Orthorhombic FeAl5 from first principles

The starting structure is a calculated one from the Alexandria database (agm003299094).

Our DFT code relaxed the cell in r2SCAN, with our DFT code's soft PAW datasets, plane waves to 500 eV, Gaussian smearing of 0.1 eV. That geometry also served for the hybrid HSE06 (our DFT code). A copy was also relaxed with PBEsol (our DFT code) and the machine-learned potential MACE-MPA-0.

Computing times, on virtual CPUs of a shared AMD EPYC server
Method | k-points | One run
r2SCAN (our DFT code) | 4×10×5 | 55 s on 1 CPU
r2SCAN (VASP) | 4×10×5 | not given
PBEsol (our DFT code) | 4×10×5 | 60 s on 1 CPU
r2SCAN+rVV10 (our DFT code) | 4×10×5 | 41 s on 1 CPU
OFR2 (VASP) | 4×10×5 | not given
HSE06 (our DFT code) | 4×10×5 | 62 s on 4 CPUs
MACE-MPA-0 | n/a | under 1 s on 1 CPU
One run is the wall time to compute the 12-atom cell from scratch, at fixed geometry with those k-points, plus any analysis of its bands, orbitals and charges, which differs between methods.

The properties listed below are for a state with no moment on Fe. HSE06 tends to make a metal's bands too wide and its moments too large, so a GGA is often nearer to measurement. The density of states is a broadened average over interpolated bands, and can be 20% or more from the value at the Fermi level itself.

data_FeAl5
_symmetry_space_group_name_H-M 'Pmma'
_symmetry_Int_Tables_number 51
_cell_length_a 8.274
_cell_length_b 3.06
_cell_length_c 6.976
_cell_angle_alpha 90
_cell_angle_beta 90
_cell_angle_gamma 90
loop_
_atom_site_label
_atom_site_fract_x
_atom_site_fract_y
_atom_site_fract_z
Al1 0 0 0
Al2 0.25 0 0.5466
Al3 0.75 0.5 0.1043
Al4 0.043 0.5 0.3155
Fe1 0.25 0 0.1868

Property | r2SCAN | HSE06 | PBEsol | MACE-MPA-0
Formation energy (eV/atom) | −0.075 | n/a | −0.174 | −0.169
Volume per atom (Å³) | 14.72 | n/a | 14.85 | 15.06
Bulk modulus (GPa) | n/a | n/a | 104 | 87
Density of states within 0.4 eV of E_F (states/eV per atom) | 0.33 | 0.22 | 0.38 | n/a
Shear modulus (GPa) | n/a | n/a | 61 | 42
Debye temperature from elasticity (K) | n/a | n/a | 557 | 465

It has no band gap in r2SCAN. It has none in HSE06 either. The force field MEAM has no result, as it relaxes the parent to another structure.

At 0 K, PBEsol finds no imaginary vibration at the zone centre.